Ti4Fe8Sn3C (Pm-3m)

This crystal was modelled from TiFe2Sn (Fm-3m) by replacing 25% of the Sn by C in an ordered pattern.

LDA: plane-wave DFT, gave the structure
PET-OMat-S: machine-learned potential, relaxed for itself
r2SCAN: meta-GGA DFT, relaxed for itself

Computing times, on virtual CPUs of a shared Intel Xeon (Granite Rapids) server
Method | k-points | One run
LDA | 5×5×5 | 57 s on 1 CPU
r2SCAN | 5×5×5 | 31 s on 1 CPU
PET-OMat-S | n/a | under 1 s on 1 CPU
One run is the wall time to compute the 16-atom cell from scratch, at fixed geometry with those k-points, plus any analysis of its bands, orbitals and charges, which differs between methods.

A machine-learned potential finds that this structure, once disturbed, distorts and gains at least 67 meV per atom. The properties listed below are for a state with no moment on Fe. The formation energy's elemental references include diamond-cubic C.

The crystal is cubic (Pm-3m). Its primitive cell in fractional coordinates:
a, b, c = 5.768, 5.768, 5.768 Å; α, β, γ = 90°, 90°, 90°
Ti 0 0 0
Ti 0 0.5 0.5
Ti 0.5 0 0.5
Ti 0.5 0.5 0
Fe 0.734 0.734 0.734
Fe 0.734 0.266 0.266
Fe 0.266 0.734 0.266
Fe 0.266 0.266 0.734
Fe 0.266 0.266 0.266
Fe 0.266 0.734 0.734
Fe 0.734 0.266 0.734
Fe 0.734 0.734 0.266
C 0.5 0.5 0.5
Sn 0.5 0 0
Sn 0 0.5 0
Sn 0 0 0.5

Property | Method and value
Band gap (eV) | LDA gives 0.00, r2SCAN gives 0.27
Formation energy (eV/atom) | LDA gives −0.161, PET-OMat-S gives −0.026, r2SCAN gives 0.209
Volume per atom (Å³) | LDA gives 11.99, PET-OMat-S gives 12.85, r2SCAN gives 12.53
Bulk modulus (GPa) | LDA gives 233, PET-OMat-S gives 190, r2SCAN gives 213
Shear modulus (GPa) | LDA gives 89, PET-OMat-S gives 77, r2SCAN gives 104
Debye temperature from elasticity (K) | LDA gives 467, PET-OMat-S gives 438, r2SCAN gives 506

It has no band gap in LDA.

At 0 K, LDA finds it unstable, with imaginary vibration at the zone centre (down to 279i cm⁻¹).